Relaxed structures: BaRu2As2

Films of BaRu2As2 with (101) faces were cut to different thicknesses. Each has the bulk's composition, and bare surfaces. Indices refer to the conventional cell of the ordered crystal (I4/mmm). The in-plane lattice was held at the bulk's, and all atoms relaxed.

The (101) surface of BaRu2As2 (I4/mmm), 3.9 Å film, relaxed in PBEsol (VASP):
5
Lattice="4.1457 0 0 -2.0728 6.3725 0 0 0 15.7611" pbc="T T F"
As 2.073 1.144 6.425
Ru 0 2.143 7.023
Ba 2.073 5.024 7.881
Ru 2.073 1.534 8.738
As 0 2.533 9.336
